Crystal record: V3Fe12Al (P-6m2)

The starting structure is that of Ti3Ni12Al (P-6m2), with Ti replaced by V, and Ni replaced by Fe.

VASP relaxed the atoms and the lattice in PBE, with PBE PAW potentials (Al, V_pv, Fe_pv), a 520 eV cutoff, Gaussian smearing of 0.1 eV and 6×6×3 k-points along the computed cell's own vectors. The spins are collinear and spin–orbit coupling is left out, so no moment has an orbital part. An atom's moment is the part within a sphere round it, so the atoms' moments needn't add up to the cell's. In a test, such moments on V to Ni lay typically 0.2 to 0.4 μB from measured ordered moments.

Computing times, on virtual CPUs of a shared Intel Xeon server
Method | k-points | Work | Runs | Total CPU time
PBE (VASP) | 6×6×3 | 1 cell of 16 atoms, relaxed | 3 | 73 min
A total includes any relaxation, mostly from another method's geometry, and further runs for band edges, spin states, other properties or references, whose cells and meshes can differ.

A machine-learned potential finds that the relaxed structure, once disturbed, distorts and gains about 87 meV per atom or more. The PBE formation energy is against the pure elements, each relaxed by the same method, and has no fitted corrections. In a test on known compounds, such values lay typically 0.05 eV per atom from measured enthalpies, and over 0.18 in one case of ten. It doesn't show whether the crystal is stable against other compounds.

The crystal is hexagonal, P-6m2 (No. 187), with a = 5.058 Å, c = 8.359 Å. These and the sites are of the conventional cell, and the computed one has 16 atoms.

Element | Site | Position | Spin moment in PBE (μB)
Al | 1f | 2/3, 1/3, 1/2 | −0.07
V | 1c | 1/3, 2/3, 0 | −0.93
V | 2g | 0, 0, 0.2387 | −0.94
Fe | 3k | 0.1727, 0.3455, 1/2 | 2.05
Fe | 3j | 0.3432, 0.1716, 0 | 1.29
Fe | 6n | 0.5004, 0.0008, 0.2488 | 1.74

Net spin moment of the 16-atom cell: PBE gives 17.33 μB
Formation energy: PBE gives −0.045 eV/atom
Volume: PBE gives 11.58 Å³ per atom

In PBE the state given has antiparallel spins that don't cancel, and no gap or one of under 0.1 eV. Its spins started with sizes of 2.5 μB on V and 3 μB on Fe. The crystal was relaxed from a start with parallel spins. No other order was tried, so the true one is left open. The relaxation kept the symmetry of the atoms and their starting spins. Any distortions of under 0.02 Å were then averaged out.